Relaxed structures: MgCuAl

In MgCuAl, every Al atom was replaced by Ga or La. Each began in the structure of MgCuAl, and the atoms and the lattice relaxed within its symmetry.

MgCuAl (P-62m), relaxed in PBEsol (our DFT code):
{"group": "P-62m", "cell": {"a": 6.535, "c": 3.905}, "sites": [["Al", "3g", 0, 0.2454, 0.5], ["Cu", "1a", 0, 0, 0], ["Cu", "2d", "1/3", "2/3", 0.5], ["Mg", "3f", 0, 0.5857, 0]]}

MgCuAl (P-62m), relaxed in optB86b-vdW (VASP):
{"group": "P-62m", "cell": {"a": 6.571, "c": 3.921}, "sites": [["Al", "3g", 0, 0.2456, 0.5], ["Cu", "1a", 0, 0, 0], ["Cu", "2d", "1/3", "2/3", 0.5], ["Mg", "3f", 0, 0.5859, 0]]}

MgCuAl (P-62m), relaxed in MS1 (VASP):
{"group": "P-62m", "cell": {"a": 6.559, "c": 3.905}, "sites": [["Al", "3g", 0, 0.2461, 0.5], ["Cu", "1a", 0, 0, 0], ["Cu", "2d", "1/3", "2/3", 0.5], ["Mg", "3f", 0, 0.5856, 0]]}

MgCuAl (P-62m), relaxed in r2SCAN+SOC (our DFT code):
{"group": "P-62m", "cell": {"a": 6.493, "c": 3.974}, "sites": [["Al", "3g", 0, 0.2428, 0.5], ["Cu", "1a", 0, 0, 0], ["Cu", "2d", "1/3", "2/3", 0.5], ["Mg", "3f", 0, 0.5831, 0]]}

MgCuAl (P-62m), relaxed in HSEsol+SOC (our DFT code):
{"group": "P-62m", "cell": {"a": 6.505, "c": 3.968}, "sites": [["Al", "3g", 0, 0.2418, 0.5], ["Cu", "1a", 0, 0, 0], ["Cu", "2d", "1/3", "2/3", 0.5], ["Mg", "3f", 0, 0.5835, 0]]}

MgCuAl (P-62m), relaxed in HSE06 (our DFT code):
{"group": "P-62m", "cell": {"a": 6.553, "c": 4.003}, "sites": [["Al", "3g", 0, 0.2414, 0.5], ["Cu", "1a", 0, 0, 0], ["Cu", "2d", "1/3", "2/3", 0.5], ["Mg", "3f", 0, 0.5833, 0]]}

MgCuGa (P-62m), relaxed in PBEsol (our DFT code) (doubtful: two programs disagree under PBEsol):
{"group": "P-62m", "cell": {"a": 6.5, "c": 3.893}, "sites": [["Cu", "1a", 0, 0, 0], ["Cu", "2d", "1/3", "2/3", 0.5], ["Ga", "3g", 0, 0.2482, 0.5], ["Mg", "3f", 0, 0.5838, 0]]}

MgCuGa (P-62m), relaxed in optB86b-vdW (VASP):
{"group": "P-62m", "cell": {"a": 6.547, "c": 3.911}, "sites": [["Cu", "1a", 0, 0, 0], ["Cu", "2d", "1/3", "2/3", 0.5], ["Ga", "3g", 0, 0.2491, 0.5], ["Mg", "3f", 0, 0.5845, 0]]}

MgCuGa (P-62m), relaxed in MS1 (VASP):
{"group": "P-62m", "cell": {"a": 6.494, "c": 3.912}, "sites": [["Cu", "1a", 0, 0, 0], ["Cu", "2d", "1/3", "2/3", 0.5], ["Ga", "3g", 0, 0.247, 0.5], ["Mg", "3f", 0, 0.5828, 0]]}

MgCuGa (P-62m), relaxed in r2SCAN+SOC (our DFT code):
{"group": "P-62m", "cell": {"a": 6.473, "c": 3.951}, "sites": [["Cu", "1a", 0, 0, 0], ["Cu", "2d", "1/3", "2/3", 0.5], ["Ga", "3g", 0, 0.2453, 0.5], ["Mg", "3f", 0, 0.5807, 0]]}

MgCuGa (P-62m), relaxed in HSEsol+SOC (our DFT code):
{"group": "P-62m", "cell": {"a": 6.469, "c": 3.95}, "sites": [["Cu", "1a", 0, 0, 0], ["Cu", "2d", "1/3", "2/3", 0.5], ["Ga", "3g", 0, 0.2433, 0.5], ["Mg", "3f", 0, 0.581, 0]]}

MgCuGa (P-62m), relaxed in HSE06 (our DFT code):
{"group": "P-62m", "cell": {"a": 6.542, "c": 3.989}, "sites": [["Cu", "1a", 0, 0, 0], ["Cu", "2d", "1/3", "2/3", 0.5], ["Ga", "3g", 0, 0.2435, 0.5], ["Mg", "3f", 0, 0.5814, 0]]}

MgCuLa (P-62m), unstable to distortion according to a learned potential, relaxed in r2SCAN (our DFT code):
{"group": "P-62m", "cell": {"a": 7.628, "c": 4.421}, "sites": [["Cu", "1a", 0, 0, 0], ["Cu", "2d", "1/3", "2/3", 0.5], ["La", "3g", 0, 0.2578, 0.5], ["Mg", "3f", 0, 0.5972, 0]]}

MgCuLa (P-62m), unstable to distortion according to a learned potential, relaxed in PBEsol (our DFT code):
{"group": "P-62m", "cell": {"a": 7.542, "c": 4.349}, "sites": [["Cu", "1a", 0, 0, 0], ["Cu", "2d", "1/3", "2/3", 0.5], ["La", "3g", 0, 0.2567, 0.5], ["Mg", "3f", 0, 0.5963, 0]]}

MgCuLa (P-62m), unstable to distortion according to a learned potential, relaxed in optB86b-vdW (VASP):
{"group": "P-62m", "cell": {"a": 7.649, "c": 4.35}, "sites": [["Cu", "1a", 0, 0, 0], ["Cu", "2d", "1/3", "2/3", 0.5], ["La", "3g", 0, 0.2587, 0.5], ["Mg", "3f", 0, 0.5974, 0]]}

MgCuLa (P-62m), unstable to distortion according to a learned potential, relaxed in r2SCAN+SOC (our DFT code):
{"group": "P-62m", "cell": {"a": 7.631, "c": 4.419}, "sites": [["Cu", "1a", 0, 0, 0], ["Cu", "2d", "1/3", "2/3", 0.5], ["La", "3g", 0, 0.258, 0.5], ["Mg", "3f", 0, 0.5973, 0]]}

MgCuLa (P-62m), unstable to distortion according to a learned potential, relaxed in HSEsol+SOC (our DFT code):
{"group": "P-62m", "cell": {"a": 7.617, "c": 4.37}, "sites": [["Cu", "1a", 0, 0, 0], ["Cu", "2d", "1/3", "2/3", 0.5], ["La", "3g", 0, 0.2572, 0.5], ["Mg", "3f", 0, 0.5977, 0]]}

MgCuLa (P-62m), unstable to distortion according to a learned potential, relaxed in HSE06 (our DFT code):
{"group": "P-62m", "cell": {"a": 7.748, "c": 4.398}, "sites": [["Cu", "1a", 0, 0, 0], ["Cu", "2d", "1/3", "2/3", 0.5], ["La", "3g", 0, 0.2586, 0.5], ["Mg", "3f", 0, 0.5993, 0]]}

MgCuGa (P-62m), held on the lattice of MgCuAl, relaxed in r2SCAN (our DFT code):
{"group": "P-62m", "cell": {"a": 6.493, "c": 3.975}, "sites": [["Cu", "1a", 0, 0, 0], ["Cu", "2d", "1/3", "2/3", 0.5], ["Ga", "3g", 0, 0.245, 0.5], ["Mg", "3f", 0, 0.5807, 0]]}

MgCuGa (P-62m), held on the lattice of MgCuAl, relaxed in PBEsol (our DFT code):
{"group": "P-62m", "cell": {"a": 6.535, "c": 3.906}, "sites": [["Cu", "1a", 0, 0, 0], ["Cu", "2d", "1/3", "2/3", 0.5], ["Ga", "3g", 0, 0.2483, 0.5], ["Mg", "3f", 0, 0.5844, 0]]}

MgCuGa (P-62m), held on the lattice of MgCuAl, relaxed in optB86b-vdW (VASP):
{"group": "P-62m", "cell": {"a": 6.571, "c": 3.921}, "sites": [["Cu", "1a", 0, 0, 0], ["Cu", "2d", "1/3", "2/3", 0.5], ["Ga", "3g", 0, 0.2492, 0.5], ["Mg", "3f", 0, 0.5848, 0]]}

MgCuGa (P-62m), held on the lattice of MgCuAl, relaxed in r2SCAN+SOC (our DFT code):
{"group": "P-62m", "cell": {"a": 6.494, "c": 3.974}, "sites": [["Cu", "1a", 0, 0, 0], ["Cu", "2d", "1/3", "2/3", 0.5], ["Ga", "3g", 0, 0.2452, 0.5], ["Mg", "3f", 0, 0.5807, 0]]}

MgCuGa (P-62m), held on the lattice of MgCuAl, relaxed in HSEsol+SOC (our DFT code):
{"group": "P-62m", "cell": {"a": 6.506, "c": 3.967}, "sites": [["Cu", "1a", 0, 0, 0], ["Cu", "2d", "1/3", "2/3", 0.5], ["Ga", "3g", 0, 0.2432, 0.5], ["Mg", "3f", 0, 0.5815, 0]]}

MgCuGa (P-62m), held on the lattice of MgCuAl, relaxed in HSE06 (our DFT code):
{"group": "P-62m", "cell": {"a": 6.554, "c": 4.003}, "sites": [["Cu", "1a", 0, 0, 0], ["Cu", "2d", "1/3", "2/3", 0.5], ["Ga", "3g", 0, 0.2434, 0.5], ["Mg", "3f", 0, 0.5814, 0]]}
